Relaxed structures: MgIrCoAl

Films of MgIrCoAl with (110) faces were cut to different thicknesses. Each has the bulk's composition, and bare surfaces. The in-plane lattice was held at the bulk's, and all atoms relaxed.

The (110) surface of MgIrCoAl (F-43m), 4.2 Å film, spin-polarized, relaxed in PBEsol:
8
Lattice="5.9347 0 0 0 4.1965 0 0 0 15.0983" pbc="T T F"
Mg 2.913 2.098 5.927
Al 0.014 2.098 6.357
Ir 1.287 0 6.854
Co 4.688 0 6.856
Co 1.72 2.098 8.242
Ir 4.255 2.098 8.244
Al 2.981 0 8.742
Mg 5.881 0 9.171

The (110) surface of MgIrCoAl (F-43m), 8.4 Å film, spin-polarized, relaxed in PBEsol:
16
Lattice="5.9347 0 0 0 4.1965 0 0 0 19.295" pbc="T T F"
Mg 2.975 2.098 6.042
Al 0.062 2.098 6.477
Ir 1.44 0 6.626
Co 4.523 0 6.721
Ir 4.388 2.098 8.429
Co 1.503 2.098 8.521
Mg 0.012 0 8.729
Al 2.901 0 8.68
Mg 2.979 2.098 10.566
Al 5.869 2.098 10.615
Co 4.471 0 10.774
Ir 1.42 0 10.866
Co 1.556 2.098 12.574
Ir 4.407 2.098 12.669
Al 3.03 0 12.818
Mg 0.007 0 13.253

The (110) surface of MgIrCoAl (F-43m), 12.6 Å film, spin-polarized, relaxed in PBEsol:
24
Lattice="5.9347 0 0 0 4.1965 0 0 0 23.4917" pbc="T T F"
Mg 2.979 2.098 6.081
Al 0.056 2.098 6.517
Ir 1.432 0 6.608
Co 4.535 0 6.692
Co 1.525 2.098 8.546
Ir 4.388 2.098 8.476
Al 2.923 0 8.635
Mg 0.003 0 8.708
Al 5.918 2.098 10.638
Ir 1.487 0 10.748
Co 4.427 0 10.735
Mg 2.967 2.098 10.657
Ir 4.455 2.098 12.744
Mg 0 0 12.835
Co 1.46 2.098 12.757
Al 2.951 0 12.854
Mg 2.971 2.098 14.784
Co 4.492 0 14.945
Al 5.89 2.098 14.857
Ir 1.421 0 15.015
Co 1.568 2.098 16.799
Ir 4.399 2.098 16.884
Al 3.023 0 16.974
Mg 0.012 0 17.411

The (110) surface of MgIrCoAl (F-43m), 16.8 Å film, spin-polarized, relaxed in PBEsol:
32
Lattice="5.9347 0 0 0 4.1965 0 0 0 27.6884" pbc="T T F"
Mg 2.981 2.098 6.086
Al 0.055 2.098 6.519
Ir 1.43 0 6.604
Co 4.541 0 6.685
Co 1.527 2.098 8.547
Ir 4.39 2.098 8.479
Al 2.927 0 8.628
Mg 0.004 0 8.705
Ir 1.49 0 10.736
Co 4.428 0 10.721
Mg 2.974 2.098 10.665
Al 5.916 2.098 10.659
Al 2.966 0 12.823
Mg 5.926 0 12.815
Co 1.48 2.098 12.773
Ir 4.445 2.098 12.775
Ir 1.478 0 14.914
Co 4.447 0 14.915
Mg 2.958 2.098 14.874
Al 5.934 2.098 14.865
Mg 0.006 0 17.023
Al 2.948 0 17.03
Co 1.461 2.098 16.967
Ir 4.457 2.098 16.952
Mg 2.971 2.098 18.984
Co 4.495 0 19.141
Al 5.894 2.098 19.06
Ir 1.423 0 19.209
Co 1.574 2.098 21.003
Ir 4.397 2.098 21.084
Al 3.023 0 21.17
Mg 0.014 0 21.602
